Relaxed structures: Cd2Zn2SeTe3

In Cd2Zn2SeTe3, one Cd atom in 8 was replaced by Mg, Ga or Au. All runs used one cell of 32 atoms, in which the atoms and the lattice relaxed.

Cd2Zn2SeTe3 (P-4m2), relaxed in optPBE-vdW (VASP):
{"group": "P-4m2", "cell": {"a": 4.454, "c": 12.7}, "sites": [["Cd", "2g", 0, 0.5, 0.1393], ["Se", "1d", 0, 0, 0.5], ["Te", "1a", 0, 0, 0], ["Te", "2f", 0.5, 0.5, 0.2789], ["Zn", "2g", 0, 0.5, 0.6028]]}

Mg substituting for Cd in Cd2Zn2SeTe3 (P-4m2), 1 in 8, relaxed in r2SCAN (our DFT code):
32
Lattice="0 8.7662 0 -8.7699 0 0 4.385 4.3831 12.512" pbc="T T T"
Te -4.383 0 0
Te -0.002 0 0
Cd -4.383 2.198 1.744
Cd -0.002 2.198 1.744
Cd -4.383 6.568 1.744
Cd -0.002 6.568 1.744
Te -6.577 2.196 3.495
Te -2.192 2.195 3.503
Te -6.577 6.57 3.495
Te -2.192 6.571 3.503
Zn -6.577 4.383 4.984
Zn -2.192 4.383 4.99
Zn -6.577 8.766 4.973
Zn -2.192 8.766 4.979
Se -4.389 4.383 6.264
Se 0.004 4.383 6.264
Se -4.387 8.766 6.253
Se 0.002 8.766 6.253
Zn -4.391 6.576 7.536
Zn 0.006 6.576 7.536
Zn -4.391 10.956 7.536
Zn 0.006 10.956 7.536
Te -2.192 6.577 9.01
Te 2.192 6.606 9.031
Te 2.192 10.926 9.031
Te -2.192 10.955 9.01
Cd 2.192 4.383 10.749
Cd -2.192 4.383 10.763
Cd -2.192 8.766 10.775
Mg 2.192 8.766 10.769
Te 0.031 8.766 12.49
Te 4.354 8.766 12.49

Mg substituting for Cd in Cd2Zn2SeTe3 (P-4m2), 1 in 8, relaxed in PBEsol (our DFT code):
32
Lattice="0 8.6969 0 -8.7009 0 0 4.3505 4.3484 12.3987" pbc="T T T"
Cd -4.351 2.176 1.727
Cd 0.001 2.176 1.727
Cd -4.351 6.521 1.727
Cd 0.001 6.521 1.727
Te -6.526 2.176 3.459
Te -2.175 2.176 3.461
Te -6.526 6.521 3.459
Te -2.175 6.521 3.461
Zn -6.526 4.348 4.934
Zn -2.175 4.348 4.935
Zn -6.526 8.697 4.929
Zn -2.175 8.697 4.93
Se -4.351 4.348 6.202
Se 0.001 4.348 6.202
Se -4.351 8.697 6.197
Se 0 8.697 6.197
Zn -4.353 6.522 7.469
Zn 0.002 6.522 7.469
Zn -4.353 10.871 7.469
Zn 0.002 10.871 7.469
Te -2.175 6.525 8.938
Te 2.175 6.546 8.946
Te 2.175 10.848 8.946
Te -2.175 10.868 8.938
Cd -2.175 4.348 10.67
Cd 2.175 4.348 10.654
Cd -2.175 8.697 10.683
Mg 2.175 8.697 10.677
Te 0.003 4.348 12.396
Te 4.347 4.348 12.396
Te 0.021 8.697 12.39
Te 4.329 8.697 12.39

Mg substituting for Cd in Cd2Zn2SeTe3 (P-4m2), 1 in 8, relaxed in optPBE-vdW (VASP):
32
Lattice="0 8.8935 0 -8.8975 0 0 4.4488 4.4468 12.6859" pbc="T T T"
Te -4.446 0 0
Te -0.002 0 0
Cd -4.445 2.234 1.759
Cd -0.004 2.234 1.759
Cd -4.445 6.659 1.759
Cd -0.004 6.659 1.759
Te -6.673 2.231 3.526
Te -2.224 2.229 3.54
Te -6.673 6.663 3.526
Te -2.224 6.664 3.54
Zn -6.673 4.447 5.043
Zn -6.673 8.894 5.023
Zn -2.224 8.894 5.036
Zn -2.224 4.447 5.055
Se -4.453 8.894 6.338
Se 0.004 8.894 6.338
Se -4.456 4.447 6.356
Se 0.007 4.447 6.356
Zn -4.458 6.674 7.656
Zn 0.01 6.674 7.656
Zn -4.458 11.113 7.656
Zn 0.01 11.113 7.656
Te -2.224 6.673 9.147
Te -2.224 11.114 9.147
Te 2.224 6.711 9.18
Te 2.224 11.076 9.18
Cd -2.224 4.447 10.918
Cd 2.224 4.447 10.904
Cd -2.224 8.894 10.932
Mg 2.224 8.894 10.923
Te 0.042 8.894 12.652
Te 4.407 8.894 12.652

Ga substituting for Cd in Cd2Zn2SeTe3 (P-4m2), 1 in 8, relaxed in r2SCAN (our DFT code):
32
Lattice="0 8.7607 0 -8.778 0 0 4.389 4.3804 12.5334" pbc="T T T"
Te -4.389 8.761 0.003
Te -0.001 8.761 0.003
Cd -4.395 2.2 1.752
Cd 0.006 2.2 1.752
Cd -4.395 6.561 1.752
Cd 0.006 6.561 1.752
Te -6.584 2.194 3.512
Te -2.195 2.197 3.5
Te -6.584 6.567 3.512
Te -2.195 6.564 3.5
Zn -6.584 4.38 5.005
Zn -2.195 4.38 5.003
Zn -6.584 8.761 4.991
Zn -2.195 8.761 4.98
Se -4.393 4.38 6.279
Se 0.004 4.38 6.279
Se -4.387 8.761 6.263
Se -0.002 8.761 6.263
Zn -4.39 6.578 7.542
Zn 0.001 6.578 7.542
Zn -4.39 10.944 7.542
Zn 0.001 10.944 7.542
Te -2.195 6.563 9.023
Te -2.195 10.959 9.023
Te 2.195 6.608 9.053
Te 2.195 10.913 9.053
Cd -2.195 4.38 10.791
Cd 2.195 4.38 10.784
Cd -2.195 8.761 10.757
Ga 2.195 8.761 10.798
Te 0.018 8.761 12.491
Te 4.371 8.761 12.491

Ga substituting for Cd in Cd2Zn2SeTe3 (P-4m2), 1 in 8, relaxed in PBEsol (our DFT code):
32
Lattice="0 8.6925 0 -8.7125 0 0 4.3563 4.3463 12.4031" pbc="T T T"
Te -4.357 8.693 0.004
Te 0.001 8.693 0.004
Cd -4.36 2.183 1.731
Cd 0.004 2.183 1.731
Cd -4.36 6.51 1.731
Cd 0.004 6.51 1.731
Te -6.534 2.18 3.465
Te -2.178 2.181 3.458
Te -6.534 6.513 3.465
Te -2.178 6.512 3.458
Zn -6.534 8.693 4.93
Zn -2.178 8.693 4.926
Zn -6.534 4.346 4.952
Zn -2.178 4.346 4.953
Se -4.361 4.346 6.216
Se 0.005 4.346 6.216
Se -4.356 8.693 6.196
Se 0 8.693 6.196
Zn -4.356 6.529 7.466
Zn 0 6.529 7.466
Zn -4.356 10.856 7.466
Zn 0 10.856 7.466
Te -2.178 6.511 8.937
Te -2.178 10.874 8.937
Te 2.178 6.556 8.967
Te 2.178 10.829 8.967
Cd -2.178 8.693 10.649
Cd -2.178 4.346 10.682
Cd 2.178 4.346 10.68
Ga 2.178 8.693 10.687
Te 0.02 8.693 12.36
Te 4.336 8.693 12.36

Ga substituting for Cd in Cd2Zn2SeTe3 (P-4m2), 1 in 8, relaxed in optPBE-vdW (VASP):
32
Lattice="0 8.8969 0 -8.9136 0 0 4.4568 4.4485 12.7184" pbc="T T T"
Te -4.455 0 0.002
Te -0.001 0 0.002
Cd -4.46 2.232 1.773
Cd 0.003 2.232 1.773
Cd -4.46 6.665 1.773
Cd 0.003 6.665 1.773
Te -6.685 2.23 3.547
Te -2.228 2.232 3.542
Te -6.685 6.667 3.547
Te -2.228 6.665 3.542
Zn -6.685 8.897 5.046
Zn -2.228 8.897 5.042
Zn -6.685 4.448 5.066
Zn -2.228 4.448 5.072
Se -4.464 4.448 6.374
Se 0.007 4.448 6.374
Se -4.457 8.897 6.354
Se 0 8.897 6.354
Zn -4.458 6.683 7.664
Zn 0.002 6.683 7.664
Zn -4.458 11.111 7.664
Zn 0.002 11.111 7.664
Te -2.228 6.664 9.168
Te 2.228 6.714 9.203
Te -2.228 11.13 9.168
Te 2.228 11.08 9.203
Cd 2.228 4.448 10.948
Cd -2.228 8.897 10.917
Cd -2.228 4.448 10.956
Ga 2.228 8.897 10.97
Te 0.017 8.897 12.676
Te 4.44 8.897 12.676

Au substituting for Cd in Cd2Zn2SeTe3 (P-4m2), 1 in 8, relaxed in r2SCAN (our DFT code):
32
Lattice="0 8.6802 0 -8.7116 0 0 4.3558 4.3401 12.6171" pbc="T T T"
Te -8.706 8.68 0.007
Te -4.362 8.68 0.007
Cd -4.353 2.207 1.75
Cd -0.003 2.207 1.75
Cd -4.353 6.473 1.75
Cd -0.003 6.473 1.75
Te -6.534 2.177 3.517
Te -2.178 2.171 3.527
Te -6.534 6.503 3.517
Te -2.178 6.509 3.527
Zn -6.534 4.34 5.031
Zn -2.178 4.34 5.034
Zn -6.534 8.68 5.013
Zn -2.178 8.68 5.029
Se -4.36 4.34 6.321
Se 0.004 4.34 6.321
Se -4.361 8.68 6.31
Se 0.005 8.68 6.31
Zn -4.367 6.515 7.611
Zn 0.011 6.515 7.611
Zn -4.367 10.846 7.611
Zn 0.011 10.846 7.611
Te -2.178 6.523 9.095
Te 2.178 6.553 9.127
Te -2.178 10.838 9.095
Te 2.178 10.807 9.127
Cd -2.178 4.34 10.848
Au 2.178 8.68 10.79
Cd 2.178 4.34 10.874
Cd -2.178 8.68 10.895
Te 0.088 8.68 12.554
Te 4.268 8.68 12.554

Au substituting for Cd in Cd2Zn2SeTe3 (P-4m2), 1 in 8, relaxed in PBEsol (our DFT code):
32
Lattice="0 8.6125 0 -8.6389 0 0 4.3195 4.3063 12.4951" pbc="T T T"
Te -8.635 8.613 0.005
Te -4.324 8.613 0.005
Cd -4.318 2.189 1.728
Cd -0.002 2.189 1.728
Cd -4.318 6.424 1.728
Cd -0.002 6.424 1.728
Te -6.479 2.16 3.476
Te -2.16 2.153 3.483
Te -6.479 6.453 3.476
Te -2.16 6.459 3.483
Zn -6.479 4.306 4.979
Zn -2.16 4.306 4.979
Zn -6.479 8.613 4.963
Zn -2.16 8.613 4.978
Se -4.322 4.306 6.259
Se 0.002 4.306 6.259
Se -4.324 8.613 6.251
Se 0.005 8.613 6.251
Zn -4.333 6.462 7.542
Zn 0.014 6.462 7.542
Zn -4.333 10.763 7.542
Zn 0.014 10.763 7.542
Te -2.16 6.473 9.015
Te 2.16 6.506 9.049
Te 2.16 10.719 9.049
Te -2.16 10.752 9.015
Cd -2.16 4.306 10.747
Au 2.16 8.613 10.699
Cd 2.16 4.306 10.765
Cd -2.16 8.613 10.795
Te 0.089 8.613 12.432
Te 4.231 8.613 12.432

Au substituting for Cd in Cd2Zn2SeTe3 (P-4m2), 1 in 8, relaxed in optPBE-vdW (VASP):
32
Lattice="0 8.8116 0 -8.8384 0 0 4.4192 4.4058 12.8126" pbc="T T T"
Te -8.832 8.812 0.007
Te -4.426 8.812 0.007
Cd -4.418 2.24 1.771
Cd -0.001 2.24 1.771
Cd -4.418 6.572 1.771
Cd -0.001 6.572 1.771
Te -6.629 2.21 3.562
Te -2.21 2.203 3.568
Te -6.629 6.602 3.562
Te -2.21 6.609 3.568
Zn -6.629 4.406 5.099
Zn -2.21 4.406 5.096
Zn -6.629 8.812 5.082
Zn -2.21 8.812 5.095
Se -4.422 4.406 6.418
Se 0.002 4.406 6.418
Se -4.424 8.812 6.409
Se 0.005 8.812 6.409
Zn -4.431 6.612 7.74
Zn 0.012 6.612 7.74
Zn -4.431 11.011 7.74
Zn 0.012 11.011 7.74
Te -2.21 6.624 9.249
Te -2.21 10.999 9.249
Te 2.21 6.651 9.279
Te 2.21 10.972 9.279
Cd -2.21 4.406 11.019
Cd 2.21 4.406 11.049
Au 2.21 8.812 10.962
Cd -2.21 8.812 11.074
Te 0.093 8.812 12.75
Te 4.326 8.812 12.75
